Relaxed structures: BaRh3Ge2

In BaRh3Ge2, a fraction x of the Ba atoms was replaced by Ca. Every composition used one cell of 12 atoms with 2 of these sites, and the atoms and the lattice relaxed.

BaRh3Ge2 (P6/mmm), relaxed in PBEsol (our DFT code):
{"group": "P6/mmm", "cell": {"a": 5.788, "c": 3.69}, "sites": [["Ba", "1a", 0, 0, 0], ["Ge", "2c", "1/3", "2/3", 0], ["Rh", "3g", 0, 0.5, 0.5]]}

BaRh3Ge2 (P6/mmm), relaxed in LDA (VASP):
{"group": "P6/mmm", "cell": {"a": 5.752, "c": 3.672}, "sites": [["Ba", "1a", 0, 0, 0], ["Ge", "2c", "1/3", "2/3", 0], ["Rh", "3g", 0, 0.5, 0.5]]}

BaRh3Ge2 (P6/mmm), relaxed in MS-B86bl (VASP):
{"group": "P6/mmm", "cell": {"a": 5.859, "c": 3.673}, "sites": [["Ba", "1a", 0, 0, 0], ["Ge", "2c", "1/3", "2/3", 0], ["Rh", "3g", 0, 0.5, 0.5]]}

BaRh3Ge2 (P6/mmm), relaxed in HSE06 (our DFT code):
{"group": "P6/mmm", "cell": {"a": 5.858, "c": 3.652}, "sites": [["Ba", "1a", 0, 0, 0], ["Ge", "2c", "1/3", "2/3", 0], ["Rh", "3g", 0, 0.5, 0.5]]}

BaRh3Ge2 (P6/mmm), relaxed in HSEsol (our DFT code):
{"group": "P6/mmm", "cell": {"a": 5.794, "c": 3.631}, "sites": [["Ba", "1a", 0, 0, 0], ["Ge", "2c", "1/3", "2/3", 0], ["Rh", "3g", 0, 0.5, 0.5]]}

BaRh3Ge2 (P6/mmm), relaxed in optB88-vdW (CP2K):
{"group": "P6/mmm", "cell": {"a": 5.938, "c": 3.767}, "sites": [["Ba", "1a", 0, 0, 0], ["Ge", "2c", "1/3", "2/3", 0], ["Rh", "3g", 0, 0.5, 0.5]]}

BaCaRh6Ge4 (P6/mmm), unstable to distortion according to a learned potential, relaxed in PBEsol (our DFT code):
{"group": "P6/mmm", "cell": {"a": 5.694, "c": 7.41}, "sites": [["Ba", "1b", 0, 0, 0.5], ["Ca", "1a", 0, 0, 0], ["Ge", "2c", "1/3", "2/3", 0], ["Ge", "2d", "1/3", "2/3", 0.5], ["Rh", "6i", 0, 0.5, 0.2474]]}

BaCaRh6Ge4 (P6/mmm), unstable to distortion according to a learned potential, relaxed in LDA (VASP):
{"group": "P6/mmm", "cell": {"a": 5.655, "c": 7.383}, "sites": [["Ba", "1b", 0, 0, 0.5], ["Ca", "1a", 0, 0, 0], ["Ge", "2c", "1/3", "2/3", 0], ["Ge", "2d", "1/3", "2/3", 0.5], ["Rh", "6i", 0, 0.5, 0.2473]]}

BaCaRh6Ge4 (P6/mmm), unstable to distortion according to a learned potential, relaxed in MS-B86bl (VASP):
{"group": "P6/mmm", "cell": {"a": 5.746, "c": 7.403}, "sites": [["Ba", "1b", 0, 0, 0.5], ["Ca", "1a", 0, 0, 0], ["Ge", "2c", "1/3", "2/3", 0], ["Ge", "2d", "1/3", "2/3", 0.5], ["Rh", "6i", 0, 0.5, 0.2476]]}

BaCaRh6Ge4 (P6/mmm), unstable to distortion according to a learned potential, relaxed in HSE06 (our DFT code):
{"group": "P6/mmm", "cell": {"a": 5.771, "c": 7.308}, "sites": [["Ba", "1b", 0, 0, 0.5], ["Ca", "1a", 0, 0, 0], ["Ge", "2c", "1/3", "2/3", 0], ["Ge", "2d", "1/3", "2/3", 0.5], ["Rh", "6i", 0, 0.5, 0.2474]]}

BaCaRh6Ge4 (P6/mmm), unstable to distortion according to a learned potential, relaxed in HSEsol (our DFT code):
{"group": "P6/mmm", "cell": {"a": 5.712, "c": 7.268}, "sites": [["Ba", "1b", 0, 0, 0.5], ["Ca", "1a", 0, 0, 0], ["Ge", "2c", "1/3", "2/3", 0], ["Ge", "2d", "1/3", "2/3", 0.5], ["Rh", "6i", 0, 0.5, 0.2475]]}

BaCaRh6Ge4 (P6/mmm), unstable to distortion according to a learned potential, relaxed in optB88-vdW (CP2K):
{"group": "P6/mmm", "cell": {"a": 5.822, "c": 7.562}, "sites": [["Ba", "1b", 0, 0, 0.5], ["Ca", "1a", 0, 0, 0], ["Ge", "2c", "1/3", "2/3", 0], ["Ge", "2d", "1/3", "2/3", 0.5], ["Rh", "6i", 0, 0.5, 0.246]]}

CaRh3Ge2 (P6/mmm), relaxed in PBEsol (our DFT code):
{"group": "P6/mmm", "cell": {"a": 5.588, "c": 3.722}, "sites": [["Ca", "1a", 0, 0, 0], ["Ge", "2c", "1/3", "2/3", 0], ["Rh", "3g", 0, 0.5, 0.5]]}

CaRh3Ge2 (P6/mmm), relaxed in HSE06 (our DFT code):
{"group": "P6/mmm", "cell": {"a": 5.668, "c": 3.664}, "sites": [["Ca", "1a", 0, 0, 0], ["Ge", "2c", "1/3", "2/3", 0], ["Rh", "3g", 0, 0.5, 0.5]]}

CaRh3Ge2 (P6/mmm), relaxed in HSEsol (our DFT code):
{"group": "P6/mmm", "cell": {"a": 5.611, "c": 3.645}, "sites": [["Ca", "1a", 0, 0, 0], ["Ge", "2c", "1/3", "2/3", 0], ["Rh", "3g", 0, 0.5, 0.5]]}

CaRh3Ge2 (P6/mmm), relaxed in optB88-vdW (CP2K):
{"group": "P6/mmm", "cell": {"a": 5.689, "c": 3.797}, "sites": [["Ca", "1a", 0, 0, 0], ["Ge", "2c", "1/3", "2/3", 0], ["Rh", "3g", 0, 0.5, 0.5]]}
